Relaxed structures: HfW2TiSi4

In HfW2TiSi4, every Ti atom was replaced by V, Zr or Ta. Each began in the structure of HfW2TiSi4, and the atoms and the lattice relaxed within its symmetry.

HfW2VSi4 (Pm), spin-polarized, relaxed in PBEsol:
{"group": "Pm", "cell": {"a": 5.929, "b": 4.038, "c": 9.655, "beta": 90.29}, "sites": [["Hf", "1a", 0.3283, 0, 0.6796], ["Hf", "1a", 0.8284, 0, 0.5699], ["Si", "1a", 0.4531, 0, 0.9309], ["Si", "1a", 0.4557, 0, 0.4134], ["Si", "1a", 0.9543, 0, 0.3186], ["Si", "1a", 0.9547, 0, 0.8369], ["Si", "1b", 0.0456, 0.5, 0.6865], ["Si", "1b", 0.051, 0.5, 0.1746], ["Si", "1b", 0.5389, 0.5, 0.0746], ["Si", "1b", 0.5394, 0.5, 0.5642], ["V", "1b", 0.1755, 0.5, 0.935], ["V", "1b", 0.1756, 0.5, 0.4251], ["W", "1a", 0.3202, 0, 0.175], ["W", "1a", 0.8204, 0, 0.0746], ["W", "1b", 0.6766, 0.5, 0.8255], ["W", "1b", 0.6824, 0.5, 0.3154]]}

HfW2ZrSi4 (Pm), relaxed in r2SCAN:
{"group": "Pm", "cell": {"a": 6.236, "b": 4.039, "c": 9.954, "beta": 91.78}, "sites": [["Hf", "1a", 0.3249, 0, 0.3177], ["Hf", "1a", 0.8262, 0, 0.4316], ["Si", "1a", 0.4812, 0, 0.069], ["Si", "1a", 0.4822, 0, 0.5898], ["Si", "1a", 0.9267, 0, 0.1686], ["Si", "1a", 0.9345, 0, 0.6882], ["Si", "1b", 0.0332, 0.5, 0.3141], ["Si", "1b", 0.0347, 0.5, 0.8222], ["Si", "1b", 0.5487, 0.5, 0.4301], ["Si", "1b", 0.5516, 0.5, 0.9214], ["W", "1a", 0.3228, 0, 0.8228], ["W", "1a", 0.8154, 0, 0.9251], ["W", "1b", 0.6771, 0.5, 0.1751], ["W", "1b", 0.6833, 0.5, 0.685], ["Zr", "1b", 0.1785, 0.5, 0.0653], ["Zr", "1b", 0.1789, 0.5, 0.5739]]}

HfW2ZrSi4 (Pm), relaxed in PBEsol:
{"group": "Pm", "cell": {"a": 6.181, "b": 4.036, "c": 9.927, "beta": 91.72}, "sites": [["Hf", "1a", 0.3253, 0, 0.3179], ["Hf", "1a", 0.8266, 0, 0.4312], ["Si", "1a", 0.4791, 0, 0.0698], ["Si", "1a", 0.481, 0, 0.5897], ["Si", "1a", 0.928, 0, 0.1685], ["Si", "1a", 0.9352, 0, 0.6871], ["Si", "1b", 0.0349, 0.5, 0.3156], ["Si", "1b", 0.0364, 0.5, 0.8228], ["Si", "1b", 0.5491, 0.5, 0.4287], ["Si", "1b", 0.55, 0.5, 0.9211], ["W", "1a", 0.3225, 0, 0.8231], ["W", "1a", 0.8155, 0, 0.9247], ["W", "1b", 0.6771, 0.5, 0.1748], ["W", "1b", 0.6825, 0.5, 0.6848], ["Zr", "1b", 0.1775, 0.5, 0.0659], ["Zr", "1b", 0.1792, 0.5, 0.5742]]}

HfW2TaSi4 (Pm), relaxed in PBEsol:
{"group": "Pm", "cell": {"a": 6.041, "b": 4.058, "c": 9.754, "beta": 90.92}, "sites": [["Hf", "1a", 0.325, 0, 0.3191], ["Hf", "1a", 0.8284, 0, 0.4316], ["Si", "1a", 0.4697, 0, 0.0695], ["Si", "1a", 0.4713, 0, 0.5876], ["Si", "1a", 0.9372, 0, 0.1694], ["Si", "1a", 0.9407, 0, 0.686], ["Si", "1b", 0.0387, 0.5, 0.3153], ["Si", "1b", 0.0453, 0.5, 0.823], ["Si", "1b", 0.5448, 0.5, 0.922], ["Si", "1b", 0.5464, 0.5, 0.4307], ["Ta", "1b", 0.1766, 0.5, 0.5729], ["Ta", "1b", 0.1769, 0.5, 0.0655], ["W", "1a", 0.3212, 0, 0.8237], ["W", "1a", 0.8192, 0, 0.9262], ["W", "1b", 0.6778, 0.5, 0.1733], ["W", "1b", 0.6809, 0.5, 0.6842]]}
